Trigonal Ru2Co2Ni from first principles

This crystal was built from Fe2Co2Pt (R3m; itself made from Co by substitution) by replacing Pt by Ni, then replacing Fe by Ru.

How was it computed?
VASP relaxed the cell in PBEsol, with PBE PAW potentials (Co, Ni, Ru_pv), a 500 eV cutoff, Gaussian smearing of 0.1 eV. That geometry also served for r2SCAN (VASP). A copy was also relaxed with the machine-learned potential SevenNet-l3i5.

Computing times, on virtual CPUs of a shared Intel Xeon server
Method | k-points | One run
PBEsol (VASP) | 17×17×17 | 3.2 min on 16 CPUs
r2SCAN (VASP) | 17×17×17 | 12 min on 8 CPUs
SevenNet-l3i5 | n/a | under 1 s on 1 CPU
One run is the wall time to compute the 5-atom cell from scratch, at fixed geometry with those k-points, plus any analysis of its bands, orbitals and charges, which differs between methods.

The density of states is a broadened average over interpolated bands, and can be 20% or more from the value at the Fermi level itself. The spins were started parallel, and another order may lie lower.

Where are the atoms?
The crystal is trigonal (R3m). Its primitive cell in JSON:
{"lattice_angstrom": [[-1.2915, 0.0, -2.237], [-1.2915, 0.0, 2.237], [1.2915, 10.2329, 0.7457]], "species": ["Ru", "Ru", "Co", "Co", "Ni"], "fractional": [[0.6034, 0.8017, 0.4051], [0.7971, 0.3985, 0.1956], [0.1985, 0.5992, 0.7977], [0.4079, 0.204, 0.6119], [0.9931, 0.9966, 0.9897]]}

What is known of its stability?
At 0 K, SevenNet-l3i5 finds a vibration that is very soft or unstable. In PBEsol it is unstable against its elements.

What does the calculation predict?
Property | Method and value
Formation energy (eV/atom) | PBEsol gives 0.156, SevenNet-l3i5 gives 0.126
Spin moment per atom (μB) | PBEsol gives 0.70, r2SCAN gives 0.94
Volume per atom (Å³) | PBEsol gives 11.83, SevenNet-l3i5 gives 12.45
Bulk modulus (GPa) | SevenNet-l3i5 gives 164
Density of states at E_F (states/eV per atom) | PBEsol gives 1.29, r2SCAN gives 1.06

It has no band gap in PBEsol, and the states at the Fermi level are mainly Co d and Ru d.